Orthorhombic PbBeSnTe3 from first principles

This crystal was derived from PbCdSnTe3 (Imm2; itself made from PbTe by substitution) by replacing Cd by Be.

Method
PBEsol: plane-wave DFT (our DFT code), gave the structure
HSE06: hybrid DFT (VASP), at the PBEsol geometry
MACE-MPA-0: machine-learned potential, relaxed for itself
r2SCAN: meta-GGA DFT (our DFT code), relaxed for itself

Computing times, on virtual CPUs of a shared AMD EPYC server
Method | k-points | One run
PBEsol (our DFT code) | 9×9×9 | 77 s on 1 CPU
r2SCAN (our DFT code) | 9×9×9 | 92 s on 1 CPU
MVS (VASP) | 9×9×9 | not given
HSE06 (VASP) | 8×8×8 | not given
HSEsol (our DFT code) | 9×9×9 | 50 s on 16 CPUs
MACE-MPA-0 | n/a | under 1 s on 1 CPU
One run is the wall time to compute the 6-atom cell from scratch, at fixed geometry with those k-points, plus any analysis of its bands, orbitals and charges, which differs between methods. HSE06 (VASP) takes its exact exchange from every second k-point along each axis.

A machine-learned potential finds that this structure, once disturbed, distorts and gains at least 124 meV per atom. HSE06 tends to make a metal's bands too wide and its moments too large, so a GGA is often nearer to measurement. The density of states is a broadened average over interpolated bands, and can be 20% or more from the value at the Fermi level itself.

Structure
data_PbBeSnTe3
_symmetry_space_group_name_H-M 'Imm2'
_symmetry_Int_Tables_number 44
_cell_length_a 4.067
_cell_length_b 6.182
_cell_length_c 13.186
_cell_angle_alpha 90
_cell_angle_beta 90
_cell_angle_gamma 90
loop_
_atom_site_label
_atom_site_fract_x
_atom_site_fract_y
_atom_site_fract_z
Be1 0 0.5 0.3376
Sn1 0.5 0 0.1628
Te1 0 0 0.9614
Te2 0 0 0.7003
Te3 0 0 0.3275
Pb1 0 0.5 0.0104

Stability
At 0 K, PBEsol finds it unstable, with imaginary vibration at the zone centre (down to 264i cm⁻¹).

Properties
Formation energy (eV/atom): PBEsol gives −0.110, MACE-MPA-0 gives −0.127, r2SCAN gives −0.152
Volume per atom (Å³): PBEsol gives 27.63, MACE-MPA-0 gives 30.15, r2SCAN gives 31.72
Density of states at E_F (states/eV per atom): PBEsol gives 0.15, HSE06 gives 0.08, r2SCAN gives 0.04
Highest phonon at Γ (cm⁻¹): PBEsol gives 265, MACE-MPA-0 gives 364, r2SCAN gives 467

It has no band gap in PBEsol. It has none in HSE06 or HSEsol either.